Relaxed structures: PtAuAg2

In PtAuAg2, one Ag atom in 16 (next to 6 Ag, 4 Au and 2 Pt) was replaced by Ni, Cu or Zn. All runs used one cell of 32 atoms, in which the atoms and the lattice relaxed.

PtAuAg2 (Pmm2), relaxed in PBEsol:
{"group": "Pmm2", "cell": {"a": 2.807, "b": 4.043, "c": 5.713}, "sites": [["Ag", "1a", 0, 0, 0.5018], ["Ag", "1d", 0.5, 0.5, 0.7528], ["Au", "1d", 0.5, 0.5, 0.2462], ["Pt", "1a", 0, 0, 0.9999]]}

PtAuAg2 (Pmm2), relaxed in r2SCAN+rVV10:
{"group": "Pmm2", "cell": {"a": 2.812, "b": 4.074, "c": 5.73}, "sites": [["Ag", "1a", 0, 0, 0.5019], ["Ag", "1d", 0.5, 0.5, 0.7529], ["Au", "1d", 0.5, 0.5, 0.2463], ["Pt", "1a", 0, 0, 0.9996]]}

PtAuAg2 (Pmm2), relaxed in HSE06:
{"group": "Pmm2", "cell": {"a": 2.833, "b": 4.111, "c": 5.781}, "sites": [["Ag", "1a", 0, 0, 0.5011], ["Ag", "1d", 0.5, 0.5, 0.7545], ["Au", "1d", 0.5, 0.5, 0.2442], ["Pt", "1a", 0, 0, 0.0008]]}

Ni substituting for Ag (next to 6 Ag, 4 Au and 2 Pt) in PtAuAg2 (Pmm2), 1 in 16, relaxed in r2SCAN:
{"group": "Imm2", "cell": {"a": 8.212, "b": 11.258, "c": 11.43}, "sites": [["Ag", "2a", 0, 0, 0.2497], ["Ag", "2b", 0, 0.5, 0.2513], ["Ag", "2b", 0, 0.5, 0.7514], ["Ag", "4d", 0, 0.2469, 0.7519], ["Ag", "4d", 0, 0.2503, 0.2511], ["Ag", "8e", 0.2464, 0.1238, 0.8743], ["Ag", "8e", 0.2497, 0.1249, 0.3778], ["Au", "8e", 0.2451, 0.1237, 0.6262], ["Au", "8e", 0.2494, 0.1247, 0.1224], ["Ni", "2a", 0, 0, 0.7442], ["Pt", "2a", 0, 0, 0.505], ["Pt", "2a", 0, 0, 0.9899], ["Pt", "2b", 0, 0.5, 0.002], ["Pt", "2b", 0, 0.5, 0.4992], ["Pt", "4d", 0, 0.2517, 0.0021], ["Pt", "4d", 0, 0.2518, 0.4987]]}

Ni substituting for Ag (next to 6 Ag, 4 Au and 2 Pt) in PtAuAg2 (Pmm2), 1 in 16, relaxed in PBEsol:
{"group": "Imm2", "cell": {"a": 8.09, "b": 11.188, "c": 11.336}, "sites": [["Ag", "2a", 0, 0, 0.25], ["Ag", "2b", 0, 0.5, 0.2513], ["Ag", "2b", 0, 0.5, 0.7513], ["Ag", "4d", 0, 0.2472, 0.7516], ["Ag", "4d", 0, 0.2504, 0.2511], ["Ag", "8e", 0.2463, 0.1237, 0.8742], ["Ag", "8e", 0.2498, 0.1249, 0.3773], ["Au", "8e", 0.2455, 0.1237, 0.626], ["Au", "8e", 0.2495, 0.1249, 0.1226], ["Ni", "2a", 0, 0, 0.7457], ["Pt", "2a", 0, 0, 0.5044], ["Pt", "2a", 0, 0, 0.992], ["Pt", "2b", 0, 0.5, 0.0019], ["Pt", "2b", 0, 0.5, 0.4992], ["Pt", "4d", 0, 0.2515, 0.0018], ["Pt", "4d", 0, 0.2516, 0.4988]]}

Ni substituting for Ag (next to 6 Ag, 4 Au and 2 Pt) in PtAuAg2 (Pmm2), 1 in 16, relaxed in HSE06:
{"group": "Imm2", "cell": {"a": 8.233, "b": 11.285, "c": 11.458}, "sites": [["Ag", "2a", 0, 0, 0.7505], ["Ag", "2b", 0, 0.5, 0.2491], ["Ag", "2b", 0, 0.5, 0.7489], ["Ag", "4d", 0, 0.2466, 0.2487], ["Ag", "4d", 0, 0.2504, 0.7491], ["Ag", "8e", 0.2457, 0.1236, 0.1253], ["Ag", "8e", 0.2499, 0.125, 0.6217], ["Au", "8e", 0.2455, 0.1237, 0.3746], ["Au", "8e", 0.2497, 0.1248, 0.8784], ["Ni", "2a", 0, 0, 0.2569], ["Pt", "2a", 0, 0, 0.0067], ["Pt", "2a", 0, 0, 0.495], ["Pt", "2b", 0, 0.5, 0.5008], ["Pt", "2b", 0, 0.5, 0.9974], ["Pt", "4d", 0, 0.2516, 0.9976], ["Pt", "4d", 0, 0.2516, 0.5006]]}

Cu substituting for Ag (next to 6 Ag, 4 Au and 2 Pt) in PtAuAg2 (Pmm2), 1 in 16, relaxed in r2SCAN:
{"group": "Imm2", "cell": {"a": 8.195, "b": 11.272, "c": 11.465}, "sites": [["Ag", "2a", 0, 0, 0.2502], ["Ag", "2b", 0, 0.5, 0.251], ["Ag", "2b", 0, 0.5, 0.7511], ["Ag", "4d", 0, 0.247, 0.7516], ["Ag", "4d", 0, 0.2503, 0.251], ["Ag", "8e", 0.2472, 0.124, 0.8749], ["Ag", "8e", 0.2499, 0.125, 0.3774], ["Au", "8e", 0.246, 0.1239, 0.6254], ["Au", "8e", 0.2495, 0.1249, 0.1225], ["Cu", "2a", 0, 0, 0.7474], ["Pt", "2a", 0, 0, 0.5039], ["Pt", "2a", 0, 0, 0.9922], ["Pt", "2b", 0, 0.5, 0.0013], ["Pt", "2b", 0, 0.5, 0.4992], ["Pt", "4d", 0, 0.251, 0.0013], ["Pt", "4d", 0, 0.2511, 0.4991]]}

Cu substituting for Ag (next to 6 Ag, 4 Au and 2 Pt) in PtAuAg2 (Pmm2), 1 in 16, relaxed in PBEsol:
{"group": "Imm2", "cell": {"a": 8.081, "b": 11.198, "c": 11.363}, "sites": [["Ag", "2a", 0, 0, 0.2503], ["Ag", "2b", 0, 0.5, 0.251], ["Ag", "2b", 0, 0.5, 0.751], ["Ag", "4d", 0, 0.2472, 0.7514], ["Ag", "4d", 0, 0.2504, 0.251], ["Ag", "8e", 0.2471, 0.1239, 0.8748], ["Ag", "8e", 0.25, 0.1251, 0.377], ["Au", "8e", 0.2463, 0.1239, 0.6253], ["Au", "8e", 0.2496, 0.125, 0.1227], ["Cu", "2a", 0, 0, 0.7481], ["Pt", "2a", 0, 0, 0.5032], ["Pt", "2a", 0, 0, 0.994], ["Pt", "2b", 0, 0.5, 0.0013], ["Pt", "2b", 0, 0.5, 0.4993], ["Pt", "4d", 0, 0.2509, 0.4992], ["Pt", "4d", 0, 0.251, 0.0012]]}

Cu substituting for Ag (next to 6 Ag, 4 Au and 2 Pt) in PtAuAg2 (Pmm2), 1 in 16, relaxed in HSE06:
{"group": "Imm2", "cell": {"a": 8.218, "b": 11.301, "c": 11.498}, "sites": [["Ag", "2a", 0, 0, 0.2499], ["Ag", "2b", 0, 0.5, 0.2507], ["Ag", "2b", 0, 0.5, 0.7507], ["Ag", "4d", 0, 0.247, 0.751], ["Ag", "4d", 0, 0.2504, 0.2507], ["Ag", "8e", 0.2472, 0.124, 0.8755], ["Ag", "8e", 0.2499, 0.1251, 0.3778], ["Au", "8e", 0.2467, 0.124, 0.6243], ["Au", "8e", 0.2497, 0.125, 0.1218], ["Cu", "2a", 0, 0, 0.7472], ["Pt", "2a", 0, 0, 0.5042], ["Pt", "2a", 0, 0, 0.9945], ["Pt", "2b", 0, 0.5, 0.0018], ["Pt", "2b", 0, 0.5, 0.4997], ["Pt", "4d", 0, 0.2508, 0.0015], ["Pt", "4d", 0, 0.2509, 0.4999]]}

Zn substituting for Ag (next to 6 Ag, 4 Au and 2 Pt) in PtAuAg2 (Pmm2), 1 in 16, relaxed in r2SCAN:
{"group": "Imm2", "cell": {"a": 8.184, "b": 11.349, "c": 11.439}, "sites": [["Ag", "2a", 0, 0, 0.2494], ["Ag", "2b", 0, 0.5, 0.251], ["Ag", "2b", 0, 0.5, 0.7512], ["Ag", "4d", 0, 0.2483, 0.7518], ["Ag", "4d", 0, 0.2495, 0.2508], ["Ag", "8e", 0.2492, 0.1244, 0.3774], ["Ag", "8e", 0.2493, 0.3747, 0.3754], ["Au", "8e", 0.2476, 0.1246, 0.6254], ["Au", "8e", 0.2485, 0.1244, 0.1225], ["Pt", "2a", 0, 0, 0.5059], ["Pt", "2a", 0, 0, 0.9864], ["Pt", "2b", 0, 0.5, 0.0009], ["Pt", "2b", 0, 0.5, 0.5006], ["Pt", "4d", 0, 0.2506, 0.5003], ["Pt", "4d", 0, 0.2509, 0.0006], ["Zn", "2a", 0, 0, 0.7481]]}

Zn substituting for Ag (next to 6 Ag, 4 Au and 2 Pt) in PtAuAg2 (Pmm2), 1 in 16, relaxed in PBEsol:
{"group": "Imm2", "cell": {"a": 8.08, "b": 11.248, "c": 11.352}, "sites": [["Ag", "2a", 0, 0, 0.2498], ["Ag", "2b", 0, 0.5, 0.251], ["Ag", "2b", 0, 0.5, 0.7511], ["Ag", "4d", 0, 0.2483, 0.7515], ["Ag", "4d", 0, 0.2498, 0.2508], ["Ag", "8e", 0.2494, 0.1247, 0.3768], ["Ag", "8e", 0.2497, 0.1249, 0.8753], ["Au", "8e", 0.2477, 0.1244, 0.6251], ["Au", "8e", 0.2489, 0.1246, 0.1227], ["Pt", "2a", 0, 0, 0.5042], ["Pt", "2a", 0, 0, 0.9907], ["Pt", "2b", 0, 0.5, 0.0008], ["Pt", "2b", 0, 0.5, 0.5003], ["Pt", "4d", 0, 0.2505, 0.5001], ["Pt", "4d", 0, 0.2509, 0.0005], ["Zn", "2a", 0, 0, 0.7492]]}

Zn substituting for Ag (next to 6 Ag, 4 Au and 2 Pt) in PtAuAg2 (Pmm2), 1 in 16, relaxed in r2SCAN+rVV10:
{"group": "Imm2", "cell": {"a": 8.136, "b": 11.284, "c": 11.377}, "sites": [["Ag", "2a", 0, 0, 0.2495], ["Ag", "2b", 0, 0.5, 0.251], ["Ag", "2b", 0, 0.5, 0.7512], ["Ag", "4d", 0, 0.2483, 0.7518], ["Ag", "4d", 0, 0.2497, 0.2508], ["Ag", "8e", 0.2493, 0.1245, 0.377], ["Ag", "8e", 0.2496, 0.3748, 0.3752], ["Au", "8e", 0.2475, 0.1245, 0.6255], ["Au", "8e", 0.2486, 0.1245, 0.1227], ["Pt", "2a", 0, 0, 0.5051], ["Pt", "2a", 0, 0, 0.9877], ["Pt", "2b", 0, 0.5, 0.0009], ["Pt", "2b", 0, 0.5, 0.5004], ["Pt", "4d", 0, 0.2506, 0.5001], ["Pt", "4d", 0, 0.251, 0.0006], ["Zn", "2a", 0, 0, 0.7483]]}

Zn substituting for Ag (next to 6 Ag, 4 Au and 2 Pt) in PtAuAg2 (Pmm2), 1 in 16, relaxed in HSE06:
{"group": "Imm2", "cell": {"a": 8.192, "b": 11.406, "c": 11.465}, "sites": [["Ag", "2a", 0, 0, 0.2489], ["Ag", "2b", 0, 0.5, 0.2507], ["Ag", "2b", 0, 0.5, 0.7508], ["Ag", "4d", 0, 0.2486, 0.7513], ["Ag", "4d", 0, 0.2495, 0.2505], ["Ag", "8e", 0.249, 0.1244, 0.3779], ["Ag", "8e", 0.2495, 0.3748, 0.3759], ["Au", "8e", 0.2483, 0.1247, 0.6245], ["Au", "8e", 0.2486, 0.1244, 0.1217], ["Pt", "2a", 0, 0, 0.5071], ["Pt", "2a", 0, 0, 0.9879], ["Pt", "2b", 0, 0.5, 0.0014], ["Pt", "2b", 0, 0.5, 0.501], ["Pt", "4d", 0, 0.2506, 0.5009], ["Pt", "4d", 0, 0.2508, 0.0008], ["Zn", "2a", 0, 0, 0.7478]]}
